FrRbK2Cl4 (P2/m)

FrRbK2Cl4 was modelled from CsRbK2Cl4 (P2/m) by replacing Cs by Fr.

Method
VASP relaxed the cell in HSE06, with PBE PAW potentials (Cl, K_sv, Rb_sv, Fr_sv), a 450 eV cutoff, Gaussian smearing of 0.02 eV, 25% exact exchange screened at 0.2 1/Å, and energies, forces and stresses corrected to twice the k-points along each axis by r2SCAN's change. A copy was also relaxed with r2SCAN (VASP) and the machine-learned potential PET-MAD-S 1.6.

Computing times, on virtual CPUs of a shared Intel Xeon server
Method | k-points | One run
HSE06 (VASP) | 2×3×2 | 7.6 min on 2 CPUs
r2SCAN (VASP) | 4×6×4 | 6.5 min on 1 CPU
rSCAN (VASP) | 4×6×4 | 3.3 min on 4 CPUs
SCAN+rVV10 (VASP) | 4×6×4 | 3.1 min on 4 CPUs
DD-RSH-CAM (VASP) | 2×3×2 | 5.8 min on 2 CPUs
HSE06+BSE (VASP) | 3×5×3 | 24 min on 16 CPUs
PET-MAD-S 1.6 | n/a | under 1 s on 1 CPU
One run is the wall time to compute the 8-atom cell from scratch, at fixed geometry with those k-points, plus any analysis of its bands, orbitals and charges, which differs between methods. One run of DD-RSH-CAM (VASP) leaves out the run for its permittivity. Semilocal runs correct the energies, forces and stresses of HSE06 (VASP) for a coarse k-mesh, and a single run's time leaves them out. The time of a method with +BSE in its name includes its semilocal bands and screening, but not the run whose gap it borrows.

Optical values are for the mean permittivity over polarisations, from direct transitions, broadened by 0.1 eV or more, and lack excitons, local fields and phonons. They have a k-mesh of their own (6×10×6), which can leave them a few per cent off. For HSE06 they come from its own bands, often on a coarser mesh. The onset of absorption is not the band gap. In tests on known crystals, it was typically 23% too low in PBEsol and 8% too low in r2SCAN, but 9% too high with the hybrid HSE06. In tests on transparent crystals, the index at 589 nm was typically 11% too high in PBEsol and 6% too high in r2SCAN, and 3 or 4% off with the hybrid HSE06. The HSE06 k-mesh is coarse, which can put its gap about 0.1 eV off.

Properties
Property | Method and value
Band gap (eV) | HSE06 gives 5.95, r2SCAN gives 5.29
Formation energy (eV/atom) | HSE06 gives −2.024, r2SCAN gives −2.185, PET-MAD-S 1.6 gives −2.197
Volume per atom (Å³) | HSE06 gives 36.63, r2SCAN gives 35.80, PET-MAD-S 1.6 gives 36.18
Onset of strong absorption (10 per μm), in eV | HSE06 gives 6.98, r2SCAN gives 6.33
Reflectance at 589 nm (%) | HSE06 gives 4.7, r2SCAN gives 5.4
Refractive index at 589 nm | HSE06 gives 1.55, r2SCAN gives 1.60

In HSE06 the gap is direct; the valence edge is mainly Cl p; the conduction edge is mainly Cl s and Fr s. The hybrid DD-RSH-CAM in the program VASP disagrees on the band gap, giving 8.28 eV. Excitons were added by the Bethe-Salpeter equation (HSE06+BSE, in VASP), on PBEsol bands moved rigidly to the gap of HSE06. The equation's k-mesh and limited bands can put its refractive index 5% off, or 10% near the absorption edge. HSE06's gap is often 1 to 3 eV too narrow in a wide-gap crystal, and about 1 eV in a thin film, which puts the excitons too low by as much, and an index up to 15% too high. In HSE06+BSE, the mean refractive index at 589 nm is 1.71.

Stability
At 0 K, PBEsol in the program VASP finds no imaginary vibration at the zone centre.

Structure
The crystal is monoclinic (P2/m). Its primitive cell in fractional coordinates:
a, b, c = 8.124, 4.677, 8.172 Å; α, β, γ = 90°, 109.29°, 90°
Cl 0.2531 0 0.7322
Cl 0.7469 0 0.2678
Cl 0.2678 0.5 0.2759
Cl 0.7322 0.5 0.7241
K 0 0.5 0.5
K 0.5 0 0.5
Rb 0.5 0.5 0
Fr 0 0 0